Relaxed structures: GeSi2N4

In GeSi2N4, one Si atom in 8 (site 1 of 2) was replaced by In, Sn or Sb. All runs used one cell of 28 atoms, in which the atoms and the lattice relaxed.

GeSi2N4 (P21/m), relaxed in r2SCAN (VASP):
{"group": "P2_1/m", "cell": {"a": 7.727, "b": 2.96, "c": 7.762, "beta": 119.7}, "sites": [["Ge", "2e", 0.2311, 0.75, 0.8266], ["N", "2e", 0.0422, 0.25, 0.3376], ["N", "2e", 0.3037, 0.25, 0.9823], ["N", "2e", 0.3323, 0.75, 0.3016], ["N", "2e", 0.3375, 0.75, 0.6612], ["Si", "2e", 0.18, 0.75, 0.4074], ["Si", "2e", 0.4068, 0.25, 0.237]]}

In substituting for Si (site 1 of 2) in GeSi2N4 (P21/m), 1 in 8, spin-polarized, relaxed in r2SCAN (VASP):
28
Lattice="0 -6.0313 0 7.9585 0 -0.0128 -3.99 3.0157 6.7429" pbc="T T T"
N 5.434 -5.516 0.206
N 5.434 -2.48 0.206
Si 5.51 -3.998 1.135
Si 5.333 -0.982 1.156
Si 2.258 -0.982 1.476
In 2.334 -3.998 1.606
N 1.362 -2.29 1.994
N 1.362 0.326 1.994
N -1 -3.998 2.068
N 3.893 -0.982 2.169
N 4.258 -3.998 2.3
N -1.3 -0.982 2.283
Ge -0.27 -2.448 2.702
Ge -0.27 0.485 2.702
Ge 4.173 -0.982 4.031
Ge 4.236 -3.998 4.116
N 0.014 -2.546 4.525
N 0.014 0.582 4.525
N 5.08 -2.473 4.626
N 5.08 0.509 4.626
N 2.46 2.034 4.723
N 2.449 -0.982 4.79
Si 1.623 -2.497 5.198
Si 1.623 0.533 5.198
Si -1.391 -2.499 5.538
Si -1.391 0.535 5.538
N -1.328 -0.982 6.306
N -1.424 2.034 6.486

In substituting for Si (site 1 of 2) in GeSi2N4 (P21/m), 1 in 8, spin-polarized, relaxed in PBEsol (VASP):
28
Lattice="0 -6.0369 0 7.967 0 -0.0208 -4.001 3.0184 6.7559" pbc="T T T"
N 5.434 -5.522 0.191
N 5.434 -2.481 0.191
Si 5.493 -4.001 1.125
Si 5.324 -0.983 1.144
Si 2.258 -0.983 1.488
In 2.325 -4.001 1.612
N 1.354 -2.295 2.006
N 1.354 0.329 2.006
N -1.014 -4.001 2.067
N 3.894 -0.983 2.173
N 4.248 -4.001 2.297
N -1.314 -0.983 2.289
Ge -0.286 -2.453 2.706
Ge -0.286 0.487 2.706
Ge 4.189 -0.983 4.029
Ge 4.247 -4.001 4.108
N 0.011 -2.552 4.525
N 0.011 0.586 4.525
N 5.089 -2.476 4.629
N 5.089 0.51 4.629
N 2.47 2.036 4.721
N 2.459 -0.983 4.788
Si 1.628 -2.5 5.192
Si 1.628 0.535 5.192
Si -1.387 -2.499 5.557
Si -1.387 0.533 5.557
N -1.317 -0.983 6.333
N -1.424 2.036 6.506

Sn substituting for Si (site 1 of 2) in GeSi2N4 (P21/m), 1 in 8, relaxed in r2SCAN (VASP):
28
Lattice="0 -6.0172 0 7.907 0 0.0051 -3.9488 3.0086 6.7444" pbc="T T T"
N 5.418 -5.501 0.205
N 5.418 -2.475 0.205
Si 5.459 -3.988 1.139
Si 5.31 -0.98 1.151
Si 2.277 -0.98 1.504
Sn 2.322 -3.988 1.62
N 1.372 -2.31 2.016
N 1.372 0.35 2.016
N -1.017 -3.988 2.095
N 3.889 -0.98 2.169
N 4.191 -3.988 2.285
N -1.262 -0.98 2.254
Ge -0.285 -2.447 2.74
Ge -0.285 0.488 2.74
Ge 4.172 -0.98 4.022
Ge 4.235 -3.988 4.101
N 0.019 -2.513 4.548
N 0.019 0.553 4.548
N 5.077 -2.469 4.618
N 5.077 0.509 4.618
N 2.451 2.029 4.697
N 2.456 -0.98 4.779
Si 1.633 -2.484 5.201
Si 1.633 0.525 5.201
Si -1.379 -2.487 5.563
Si -1.379 0.528 5.563
N -1.358 -0.98 6.385
N -1.42 2.029 6.51

Sn substituting for Si (site 1 of 2) in GeSi2N4 (P21/m), 1 in 8, relaxed in PBEsol (VASP):
28
Lattice="0 -6.0228 0 7.922 0 0.0001 -3.9606 3.0114 6.7517" pbc="T T T"
N 5.423 -5.508 0.19
N 5.423 -2.476 0.19
Si 5.456 -3.992 1.124
Si 5.308 -0.981 1.14
Si 2.276 -0.981 1.515
Sn 2.317 -3.992 1.637
N 1.361 -2.313 2.022
N 1.361 0.352 2.022
N -1.031 -3.992 2.094
N 3.893 -0.981 2.175
N 4.193 -3.992 2.284
N -1.279 -0.981 2.259
Ge -0.302 -2.451 2.741
Ge -0.302 0.489 2.741
Ge 4.191 -0.981 4.023
Ge 4.253 -3.992 4.101
N 0.018 -2.516 4.546
N 0.018 0.555 4.546
N 5.092 -2.471 4.625
N 5.092 0.51 4.625
N 2.462 2.031 4.684
N 2.47 -0.981 4.773
Si 1.639 -2.487 5.189
Si 1.639 0.525 5.189
Si -1.374 -2.49 5.579
Si -1.374 0.529 5.579
N -1.349 -0.981 6.409
N -1.415 2.031 6.525

Sb substituting for Si (site 1 of 2) in GeSi2N4 (P21/m), 1 in 8, relaxed in r2SCAN (VASP):
28
Lattice="0 -6.0616 0 7.9212 0 -0.0298 -3.9855 3.0308 6.6908" pbc="T T T"
N 5.413 -5.54 0.208
N 5.413 -2.495 0.208
Si 5.439 -4.018 1.12
Si 5.264 -0.987 1.134
Si 2.244 -0.987 1.382
Sb 2.23 -4.018 1.73
N 1.204 -2.266 1.685
N 1.204 0.292 1.685
N -1.063 -4.018 2.123
N 3.824 -0.987 2.143
N 4.182 -4.018 2.276
N -1.356 -0.987 2.306
Ge -0.315 -2.449 2.678
Ge -0.315 0.475 2.678
Ge 4.186 -0.987 3.988
Ge 4.272 -4.018 4.103
N 0.052 -2.501 4.477
N 0.052 0.527 4.477
N 5.101 -2.473 4.593
N 5.101 0.5 4.593
N 2.467 -0.987 4.739
N 2.491 2.044 4.728
Si 1.648 -2.5 5.167
Si 1.648 0.527 5.167
Si -1.333 -2.486 5.525
Si -1.333 0.512 5.525
N -1.302 -0.987 6.426
N -1.318 2.044 6.393

Sb substituting for Si (site 1 of 2) in GeSi2N4 (P21/m), 1 in 8, relaxed in PBEsol (VASP):
28
Lattice="0 -6.0663 0 7.9354 0 -0.0328 -3.9951 3.0331 6.6946" pbc="T T T"
N 5.422 -5.546 0.194
N 5.422 -2.495 0.194
Si 5.436 -4.021 1.106
Si 5.258 -0.988 1.122
Si 2.241 -0.988 1.396
N 1.185 -2.269 1.678
N 1.185 0.294 1.678
Sb 2.225 -4.021 1.75
N -1.078 -4.021 2.123
N 3.827 -0.988 2.151
N 4.189 -4.021 2.28
N -1.38 -0.988 2.315
Ge -0.333 -2.451 2.678
Ge -0.333 0.476 2.678
Ge 4.21 -0.988 3.99
Ge 4.294 -4.021 4.105
N 0.052 -2.504 4.472
N 0.052 0.528 4.472
N 5.116 -2.475 4.606
N 5.116 0.5 4.606
N 2.48 -0.988 4.728
N 2.501 2.045 4.704
Si 1.656 -2.502 5.152
Si 1.656 0.526 5.152
Si -1.323 -2.486 5.54
Si -1.323 0.511 5.54
N -1.284 -0.988 6.445
N -1.305 2.045 6.41
